Crystal record: HfNiPb (Pnma)

This crystal was modelled from HfCuSi (Pnma) by replacing Si by Pb, then replacing Cu by Ni.

How was it computed?
r2SCAN: meta-GGA DFT (VASP), gave the structure
PBEsol: plane-wave DFT (VASP), relaxed for itself
PET-OMat-S: machine-learned potential, relaxed for itself

Computing times, on virtual CPUs of a shared AMD EPYC server
Method | k-points | One run
r2SCAN (VASP) | 5×8×4 | not given
PBEsol (VASP) | 5×8×4 | not given
PET-OMat-S | n/a | under 1 s on 1 CPU
PBEsol+DMFT (w2dynamics) | 8×6×4 | 14 min on 8 CPUs
One run is the wall time to compute the 12-atom cell from scratch, at fixed geometry with those k-points, plus any analysis of its bands, orbitals and charges, which differs between methods. DMFT's k-points and times are for primitive cells, which can have fewer atoms, and one run covers its bands and all the iterations of its loop.

The properties listed below are for a state with no moment on Ni. The density of states is a broadened average over interpolated bands, and can be 20% or more from the value at the Fermi level itself.

Where are the atoms?
The crystal is orthorhombic (Pnma). Its primitive cell in extended XYZ format, in Å:
12
Lattice="0 0 6.7529 4.0222 0 0 0 8.2841 0" pbc="T T T"
Pb 1.006 3.383 5.703
Pb 3.017 4.901 1.05
Pb 3.017 7.525 4.426
Pb 1.006 0.759 2.327
Ni 1.006 0.805 5.106
Ni 3.017 7.479 1.647
Ni 3.017 4.947 5.023
Ni 1.006 3.337 1.73
Hf 1.006 5.447 3.356
Hf 3.017 2.838 3.397
Hf 3.017 1.304 0.02
Hf 1.006 6.98 6.733

What is known of its stability?
At 0 K, PET-OMat-S finds no imaginary vibration in a supercell of 48 atoms.

What does the calculation predict?
Property | r2SCAN | PBEsol | PET-OMat-S
Formation energy (eV/atom) | −0.177 | −0.187 | −0.120
Volume per atom (Å³) | 18.75 | 18.38 | 19.40
Bulk modulus (GPa) | n/a | n/a | 76
Density of states within 0.4 eV of E_F (states/eV per atom) | 0.52 | 0.58 | n/a

It has no band gap in r2SCAN, and the states at the Fermi level are mainly Ni d and Hf d. Dynamical mean-field theory (PBEsol+DMFT in w2dynamics; U = 8.5 eV and J = 0.93 eV on Ni d) describes the paramagnet at 600 K. Such results depend on U and J. The paramagnet is a Fermi liquid. It has a mass enhancement of 1.2 and no large unscreened d moment.